Relaxed structures: Cd6Se5Te

In Cd6Se5Te, one Cd atom in 12 (site 3 of 4) was replaced by Cu, In or Hg. All runs used one cell of 24 atoms, in which the atoms and the lattice relaxed.

Cu substituting for Cd (site 3 of 4) in Cd6Se5Te (R3), 1 in 12, spin-polarized, relaxed in LDA (VASP):
24
Lattice="0 -3.6946 -6.3993 0 3.6946 -6.3993 13.9488 3.6946 2.1331" pbc="T T T"
Se 4.378 1.244 -10.68
Te 0.81 0 -8.532
Cd 3.573 0 -8.532
Se 4.378 1.238 -6.382
Cd 6.989 1.273 -6.438
Se 0.88 3.695 -6.399
Cd 3.488 3.695 -6.399
Se 7.916 3.695 -6.399
Cd 10.565 3.695 -6.399
Se 11.219 1.133 -6.265
Se 0.841 0 -4.266
Cd 3.464 0 -4.266
Te 8.086 0 -4.266
Cu 10.619 0 -4.266
Cd 6.989 4.872 -4.283
Cd 13.816 5 -4.162
Se 11.219 5.092 -4.248
Se 11.219 1.164 -2.285
Cd 13.816 1.285 -2.249
Se 4.378 1.213 -2.136
Cd 6.989 1.244 -2.078
Se 7.847 3.695 -2.133
Cd 10.481 3.695 -2.133
Cd 13.816 4.799 0.011

In substituting for Cd (site 3 of 4) in Cd6Se5Te (R3), 1 in 12, relaxed in LDA (VASP):
24
Lattice="0 -3.7557 -6.505 0 3.7557 -6.505 14.0703 3.7557 2.1683" pbc="T T T"
Se 4.371 1.236 -10.873
Te 0.873 0 -8.673
Cd 3.641 0 -8.673
Cd 6.981 1.337 -6.592
Se 11.427 1.274 -6.605
Se 4.371 1.286 -6.503
Se 0.817 3.756 -6.505
Cd 3.454 3.756 -6.505
Se 7.952 3.756 -6.505
Cd 10.581 3.756 -6.505
Cd 6.981 4.889 -4.367
Se 0.949 0 -4.337
Cd 3.599 0 -4.337
Te 7.9 0 -4.337
In 10.751 0 -4.337
Se 11.427 4.91 -4.306
Cd 14.065 5.032 -4.224
Cd 14.065 1.337 -2.246
Se 7.835 3.756 -2.168
Cd 10.439 3.756 -2.168
Se 4.371 1.233 -2.139
Cd 6.981 1.284 -2.051
Se 11.427 1.327 -2.1
Cd 14.065 4.897 -0.035

Hg substituting for Cd (site 3 of 4) in Cd6Se5Te (R3), 1 in 12, relaxed in LDA (VASP):
24
Lattice="0 -3.7327 -6.4652 0 3.7327 -6.4652 14.0937 3.7327 2.1551" pbc="T T T"
Se 4.393 1.224 -10.804
Te 0.863 0 -8.62
Cd 3.618 0 -8.62
Cd 7.006 1.336 -6.565
Se 11.449 1.231 -6.503
Se 4.393 1.279 -6.468
Se 0.842 3.733 -6.465
Cd 3.458 3.733 -6.465
Se 8.007 3.733 -6.465
Cd 10.652 3.733 -6.465
Se 0.958 0 -4.31
Cd 3.6 0 -4.31
Te 7.867 0 -4.31
Hg 10.619 0 -4.31
Cd 7.006 4.845 -4.339
Se 11.449 4.951 -4.28
Cd 14.062 5.012 -4.193
Cd 14.062 1.328 -2.244
Se 7.894 3.733 -2.155
Cd 10.514 3.733 -2.155
Se 4.393 1.229 -2.124
Se 11.449 1.283 -2.148
Cd 7.006 1.285 -2.026
Cd 14.062 4.858 -0.028
